Crystal record: CsIF2 (R-3m)

The starting structure is that of CsICl2 (R-3m), with Cl replaced by F.

How was it computed?
GPAW relaxed the cell in PBEsol, with GPAW's PBE PAW data sets, plane waves to 600 eV, Gaussian smearing of 0.02 eV. That geometry also served for the hybrid PBE0 (VASP). A copy was also relaxed with the machine-learned potential SevenNet-0.

Computing times, on virtual CPUs of a shared server
Method | k-points | One run
PBEsol (GPAW) | 6×6×6 | 33 s on 2 CPUs
r2SCAN (GPAW) | 6×6×6 | 74 s on 2 CPUs
PBE0 (VASP) | 3×3×3 | not given
SevenNet-0 | n/a | under 1 s on 1 CPU
One run is the wall time to compute the 4-atom cell from scratch, at fixed geometry with those k-points, plus any analysis of its bands, orbitals and charges, which differs between methods.

A machine-learned potential finds that this structure, once disturbed, distorts and gains at least 52 meV per atom. The PBE0 k-mesh misses a band edge, which was reached by a step of 0.45 eV along the PBEsol bands. Spin-orbit coupling is left out of the properties listed below, though the crystal holds I. The formation energy's elemental references include the I2 molecule.

Where are the atoms?
The crystal is trigonal (R-3m). Its primitive cell in extended XYZ format, in Å:
4
Lattice="2.9935 1.7283 3.3946 -2.9935 1.7283 3.3946 0 -3.4566 3.3946" pbc="T T T"
F 0 0 7.197
F 0 0 2.987
I 0 0 5.092
Cs 0 0 0

What does the calculation predict?
Property | Method and value
Band gap (eV) | PBEsol gives 2.47, PBE0 gives 4.70
Formation energy (eV/atom) | PBEsol gives −1.926, SevenNet-0 gives −1.803
Volume per atom (Å³) | PBEsol gives 26.34, SevenNet-0 gives 28.10
Harmonic-mean electron mass (m_e) | PBEsol gives 0.948
Harmonic-mean hole mass (m_e) | PBEsol gives 1.82

In PBEsol the gap is indirect; the valence edge is mainly I p and F p; the conduction edge is mainly I p and F p.

What is known of its stability?
At 0 K, PBEsol finds no imaginary vibration at the zone centre, though SevenNet-0 finds it unstable against strain.